Relaxed structures: TiCo2Ge

In TiCo2Ge, a fraction x of the Ti atoms was replaced by Zr. Every composition used one cell of 12 atoms with 3 of these sites, and the atoms and the lattice relaxed.

TiCo2Ge (I4/mmm), spin-polarized, relaxed in r2SCAN (our DFT code):
{"group": "I4/mmm", "cell": {"a": 4.105, "c": 5.801}, "sites": [["Co", "4d", 0, 0.5, 0.25], ["Ge", "2b", 0, 0, 0.5], ["Ti", "2a", 0, 0, 0]]}

TiCo2Ge (I4/mmm), spin-polarized, relaxed in PBEsol (our DFT code):
{"group": "I4/mmm", "cell": {"a": 4.077, "c": 5.764}, "sites": [["Co", "4d", 0, 0.5, 0.25], ["Ge", "2b", 0, 0, 0.5], ["Ti", "2a", 0, 0, 0]]}

TiCo2Ge (I4/mmm), spin-polarized, relaxed in SOGGA11 (VASP):
{"group": "I4/mmm", "cell": {"a": 4.197, "c": 5.932}, "sites": [["Co", "4d", 0, 0.5, 0.25], ["Ge", "2b", 0, 0, 0.5], ["Ti", "2a", 0, 0, 0]]}

TiCo2Ge (I4/mmm), spin-polarized, relaxed in r2SCAN+rVV10 (our DFT code):
{"group": "I4/mmm", "cell": {"a": 4.093, "c": 5.785}, "sites": [["Co", "4d", 0, 0.5, 0.25], ["Ge", "2b", 0, 0, 0.5], ["Ti", "2a", 0, 0, 0]]}

ZrTi2Co6Ge3 (Immm), spin-polarized, relaxed in PBEsol (our DFT code):
{"group": "Immm", "cell": {"a": 4.122, "b": 5.86, "c": 12.39}, "sites": [["Co", "4h", 0, 0.2353, 0.5], ["Co", "8l", 0, 0.2564, 0.1707], ["Ge", "2d", 0, 0.5, 0], ["Ge", "4j", 0, 0.5, 0.3328], ["Ti", "4i", 0, 0, 0.3323], ["Zr", "2a", 0, 0, 0]]}

ZrTi2Co6Ge3 (Immm), spin-polarized, relaxed in SOGGA11 (VASP):
{"group": "Immm", "cell": {"a": 4.237, "b": 6.013, "c": 12.726}, "sites": [["Co", "4h", 0, 0.238, 0.5], ["Co", "8l", 0, 0.2552, 0.1701], ["Ge", "2d", 0, 0.5, 0], ["Ge", "4j", 0, 0.5, 0.3329], ["Ti", "4i", 0, 0, 0.3325], ["Zr", "2a", 0, 0, 0]]}

ZrTi2Co6Ge3 (Immm), spin-polarized, relaxed in r2SCAN+rVV10 (our DFT code):
{"group": "Immm", "cell": {"a": 4.142, "b": 5.88, "c": 12.447}, "sites": [["Co", "4h", 0, 0.2363, 0.5], ["Co", "8l", 0, 0.2559, 0.1706], ["Ge", "2d", 0, 0.5, 0], ["Ge", "4j", 0, 0.5, 0.3325], ["Ti", "4i", 0, 0, 0.3325], ["Zr", "2a", 0, 0, 0]]}

Zr2TiCo6Ge3 (Immm), spin-polarized, relaxed in PBEsol (our DFT code):
{"group": "Immm", "cell": {"a": 4.173, "b": 5.929, "c": 12.566}, "sites": [["Co", "4h", 0, 0.2635, 0.5], ["Co", "8l", 0, 0.2413, 0.161], ["Ge", "2d", 0, 0.5, 0], ["Ge", "4j", 0, 0.5, 0.3343], ["Ti", "2a", 0, 0, 0], ["Zr", "4i", 0, 0, 0.3339]]}

ZrCo2Ge (Immm), spin-polarized, relaxed in r2SCAN (our DFT code):
{"group": "Immm", "cell": {"a": 4.266, "b": 4.272, "c": 6.033}, "sites": [["Co", "4j", 0, 0.5, 0.2496], ["Ge", "2c", 0, 0, 0.5], ["Zr", "2a", 0, 0, 0]]}

ZrCo2Ge (Immm), spin-polarized, relaxed in PBEsol (our DFT code):
{"group": "Immm", "cell": {"a": 4.234, "b": 4.236, "c": 5.985}, "sites": [["Co", "4j", 0, 0.5, 0.2499], ["Ge", "2c", 0, 0, 0.5], ["Zr", "2a", 0, 0, 0]]}

ZrCo2Ge (started in Immm), spin-polarized, relaxed in r2SCAN+rVV10 (our DFT code):
{"group": "I4/mmm", "cell": {"a": 4.256, "c": 6.015}, "sites": [["Co", "4d", 0, 0.5, 0.25], ["Ge", "2b", 0, 0, 0.5], ["Zr", "2a", 0, 0, 0]]}

ZrCo2Ge (Immm), spin-polarized, relaxed in HSE06 (our DFT code):
{"group": "Immm", "cell": {"a": 4.281, "b": 4.288, "c": 6.061}, "sites": [["Co", "4j", 0, 0.5, 0.2495], ["Ge", "2c", 0, 0, 0.5], ["Zr", "2a", 0, 0, 0]]}

ZrCo2Ge (Immm), spin-polarized, relaxed in HISS (our DFT code):
{"group": "Immm", "cell": {"a": 4.286, "b": 4.294, "c": 6.061}, "sites": [["Co", "4j", 0, 0.5, 0.2494], ["Ge", "2c", 0, 0, 0.5], ["Zr", "2a", 0, 0, 0]]}
